Relaxed structures: NbSi

In NbSi, every Nb atom was replaced by V, Zr or Hf. Each began in the structure of NbSi, and the atoms and the lattice relaxed within its symmetry.

NbSi (Cmmm), unstable to distortion according to a learned potential, relaxed in r2SCAN (VASP):
{"group": "Cmmm", "cell": {"a": 3.559, "b": 4.683, "c": 3.765}, "sites": [["Nb", "2b", 0, 0.5, 0], ["Si", "2d", 0, 0, 0.5]]}

NbSi (Cmmm), unstable to distortion according to a learned potential, relaxed in TPSS (VASP):
{"group": "Cmmm", "cell": {"a": 3.553, "b": 4.676, "c": 3.792}, "sites": [["Nb", "2b", 0, 0.5, 0], ["Si", "2d", 0, 0, 0.5]]}

VSi (Cmmm), unstable to distortion according to a learned potential, relaxed in r2SCAN (VASP):
{"group": "Cmmm", "cell": {"a": 3.267, "b": 4.203, "c": 3.709}, "sites": [["Si", "2d", 0, 0, 0.5], ["V", "2b", 0, 0.5, 0]]}

ZrSi (Cmmm), unstable to distortion according to a learned potential, relaxed in r2SCAN (VASP):
{"group": "Cmmm", "cell": {"a": 3.92, "b": 4.914, "c": 3.797}, "sites": [["Si", "2d", 0, 0, 0.5], ["Zr", "2b", 0, 0.5, 0]]}

HfSi (Cmmm), unstable to distortion according to a learned potential, relaxed in TPSS (VASP):
{"group": "Cmmm", "cell": {"a": 3.888, "b": 4.622, "c": 3.819}, "sites": [["Hf", "2b", 0, 0.5, 0], ["Si", "2d", 0, 0, 0.5]]}

HfSi (Cmmm), held on the lattice of NbSi, relaxed in r2SCAN (VASP):
{"group": "Cmmm", "cell": {"a": 3.559, "b": 4.683, "c": 3.765}, "sites": [["Hf", "2b", 0, 0.5, 0], ["Si", "2d", 0, 0, 0.5]]}

HfSi (Cmmm), held on the lattice of NbSi, relaxed in PBE (VASP):
{"group": "Cmmm", "cell": {"a": 3.561, "b": 4.703, "c": 3.789}, "sites": [["Hf", "2b", 0, 0.5, 0], ["Si", "2d", 0, 0, 0.5]]}
